Relaxed structures: Ti2AgZn

Films of Ti2AgZn with (110) faces were cut to different thicknesses. Each has the bulk's composition, and bare surfaces. The in-plane lattice was held at the bulk's, and all atoms relaxed.

Ti2AgZn (P4/mmm), spin-polarized, relaxed in PBEsol (VASP):
{"group": "P4/mmm", "cell": {"a": 2.795, "c": 7.983}, "sites": [["Ag", "1a", 0, 0, 0], ["Ti", "2h", 0.5, 0.5, 0.2634], ["Zn", "1b", 0, 0, 0.5]]}

The (110) surface of Ti2AgZn (P4/mmm), 4.0 Å film, spin-polarized, relaxed in PBEsol (VASP):
8
Lattice="7.9801 0 0 0 3.9535 0 0 0 14.9887" pbc="T T F"
Ag 0 1.977 6.531
Ti 2.091 0 6.577
Ti 5.889 0 6.577
Zn 3.99 1.977 6.573
Zn 3.99 0 8.415
Ti 2.091 1.977 8.411
Ti 5.889 1.977 8.411
Ag 0 0 8.457

The (110) surface of Ti2AgZn (P4/mmm), 6.0 Å film, spin-polarized, relaxed in PBEsol (VASP):
12
Lattice="7.9801 0 0 0 3.9535 0 0 0 16.9775" pbc="T T F"
Ag 0 1.977 6.488
Ti 2.063 0 6.645
Ti 5.917 0 6.645
Zn 3.99 1.977 6.59
Ag 0 0 8.489
Zn 3.99 0 8.489
Ti 2.079 1.977 8.489
Ti 5.901 1.977 8.489
Ti 2.063 0 10.332
Ti 5.917 0 10.332
Zn 3.99 1.977 10.387
Ag 0 1.977 10.489

The (110) surface of Ti2AgZn (P4/mmm), 8.0 Å film, spin-polarized, relaxed in PBEsol (VASP):
16
Lattice="7.9801 0 0 0 3.9535 0 0 0 18.9662" pbc="T T F"
Ag 0 1.977 6.513
Ti 2.106 0 6.579
Ti 5.874 0 6.579
Zn 3.99 1.977 6.612
Ag 0 0 8.47
Zn 3.99 0 8.53
Ti 2.081 1.977 8.478
Ti 5.899 1.977 8.478
Zn 3.99 1.977 10.436
Ti 2.081 0 10.488
Ti 5.899 0 10.488
Ag 0 1.977 10.496
Zn 3.99 0 12.354
Ti 2.106 1.977 12.388
Ti 5.874 1.977 12.388
Ag 0 0 12.453
